Relaxed structures: Ca3Hg2

The outermost plane of Hg on both faces of a (100) film of Ca3Hg2 was replaced by Mg, Ag or Tl. The film has 10 atoms in its cell. They relaxed, at the in-plane lattice that an earlier step gave it.

A (100) film of Ca3Hg2, about 8 Å thick, relaxed in PBEsol (Quantum ESPRESSO):
10
Lattice="8.3667 0 0 0 4.1671 0 0 0 19.8235" pbc="T T F"
Ca 7.25 2.084 6.573
Hg 1.193 0 6.908
Ca 4.113 0 7.79
Hg 7.085 0 8.936
Ca 1.276 2.084 9.268
Ca 5.46 2.084 10.556
Hg 2.902 0 10.887
Ca 8.296 0 12.033
Hg 5.376 0 12.916
Ca 3.067 2.084 13.251

A (100) film of Ca3Hg2, about 8 Å thick, with Mg for the outermost Hg, relaxed in PBEsol (Quantum ESPRESSO):
10
Lattice="8.3667 0 0 0 4.1671 0 0 0 19.6785" pbc="T T F"
Mg 1.164 0 6.518
Ca 6.939 2.084 6.488
Ca 4.153 0 7.882
Hg 7.282 0 8.716
Ca 1.379 2.084 9.208
Ca 5.562 2.084 10.47
Hg 3.099 0 10.963
Ca 8.336 0 11.796
Mg 5.347 0 13.161
Ca 2.756 2.084 13.191

A (100) film of Ca3Hg2, about 8 Å thick, with Ag for the outermost Hg, relaxed in PBEsol (Quantum ESPRESSO):
10
Lattice="8.3667 0 0 0 4.1671 0 0 0 19.6785" pbc="T T F"
Ca 7.282 2.084 6.514
Ag 1.101 0 7.027
Ca 4.074 0 7.64
Hg 7.161 0 8.813
Ca 1.299 2.084 9.273
Ca 5.482 2.084 10.406
Hg 2.978 0 10.865
Ca 8.257 0 12.039
Ag 5.284 0 12.652
Ca 3.099 2.084 13.164

A (100) film of Ca3Hg2, about 8 Å thick, with Tl for the outermost Hg, relaxed in PBEsol (Quantum ESPRESSO):
10
Lattice="8.3667 0 0 0 4.1671 0 0 0 19.6785" pbc="T T F"
Ca 7.139 2.084 6.472
Tl 1.219 0 6.625
Ca 4.12 0 7.819
Hg 7.129 0 8.811
Ca 1.31 2.084 9.178
Ca 5.493 2.084 10.5
Hg 2.946 0 10.867
Ca 8.304 0 11.859
Tl 5.402 0 13.053
Ca 2.955 2.084 13.207
